Relaxed structures: InGa3P4

One point defect at a time was put into InGa3P4: Ga-on-P antisite (site 3 of 4); Ga vacancy (site 3 of 3); In vacancy. The perfect cell has 32 atoms. Its lattice was held, and the atoms relaxed.

A neutral Ga-on-P antisite (site 3 of 4) in InGa3P4 (R3m), 32-atom cell, spin-polarized, relaxed in PBEsol (Quantum ESPRESSO):
{"group": "R3m", "cell": {"a": 7.835, "c": 38.537}, "sites": [["Ga", "3a", 0, 0, 0.0009], ["Ga", "3a", 0, 0, 0.0623], ["Ga", "3a", 0, 0, 0.4988], ["Ga", "3a", 0, 0, 0.7502], ["Ga", "9b", 0.0004, 0.5002, 0.4975], ["Ga", "9b", 0.1671, 0.3342, 0.3353], ["Ga", "9b", 0.1711, 0.3422, 0.085], ["In", "3a", 0, 0, 0.2506], ["In", "9b", 0.0008, 0.5004, 0.2503], ["P", "3a", 0, 0, 0.3163], ["P", "3a", 0, 0, 0.5585], ["P", "3a", 0, 0, 0.8112], ["P", "9b", 0.0001, 0.5, 0.5581], ["P", "9b", 0.0013, 0.5006, 0.3154], ["P", "9b", 0.167, 0.3341, 0.3968], ["P", "9b", 0.1682, 0.3365, 0.1454]]}

A neutral Ga vacancy (site 3 of 3) in InGa3P4 (R3m), 32-atom cell, relaxed in PBEsol (Quantum ESPRESSO):
{"group": "R3m", "cell": {"a": 7.835, "c": 38.537}, "sites": [["Ga", "3a", 0, 0, 0.0035], ["Ga", "3a", 0, 0, 0.4969], ["Ga", "9b", 0.0097, 0.5048, 0.4955], ["Ga", "9b", 0.1669, 0.3339, 0.3379], ["Ga", "9b", 0.1686, 0.3373, 0.0832], ["In", "3a", 0, 0, 0.2505], ["In", "9b", 0.1671, 0.3342, 0.5846], ["P", "3a", 0, 0, 0.0646], ["P", "3a", 0, 0, 0.3166], ["P", "3a", 0, 0, 0.5582], ["P", "3a", 0, 0, 0.8046], ["P", "9b", 0.0003, 0.5002, 0.3169], ["P", "9b", 0.0008, 0.5004, 0.8112], ["P", "9b", 0.0019, 0.5009, 0.5571], ["P", "9b", 0.1711, 0.3423, 0.3987]]}

A neutral In vacancy in InGa3P4 (R3m), 32-atom cell, spin-polarized, relaxed in PBEsol (Quantum ESPRESSO):
{"group": "R3m", "cell": {"a": 7.835, "c": 38.537}, "sites": [["Ga", "3a", 0, 0, 0.2513], ["Ga", "3a", 0, 0, 0.5016], ["Ga", "3a", 0, 0, 0.9969], ["Ga", "9b", 0.0005, 0.5002, 0.2497], ["Ga", "9b", 0.0039, 0.502, 0.501], ["Ga", "9b", 0.169, 0.338, 0.3336], ["In", "9b", 0.1725, 0.345, 0.0816], ["P", "3a", 0, 0, 0.0578], ["P", "3a", 0, 0, 0.314], ["P", "3a", 0, 0, 0.5631], ["P", "3a", 0, 0, 0.8143], ["P", "9b", 0.0002, 0.5001, 0.8151], ["P", "9b", 0.0015, 0.5007, 0.3112], ["P", "9b", 0.1669, 0.3338, 0.8968], ["P", "9b", 0.1957, 0.3914, 0.3945]]}
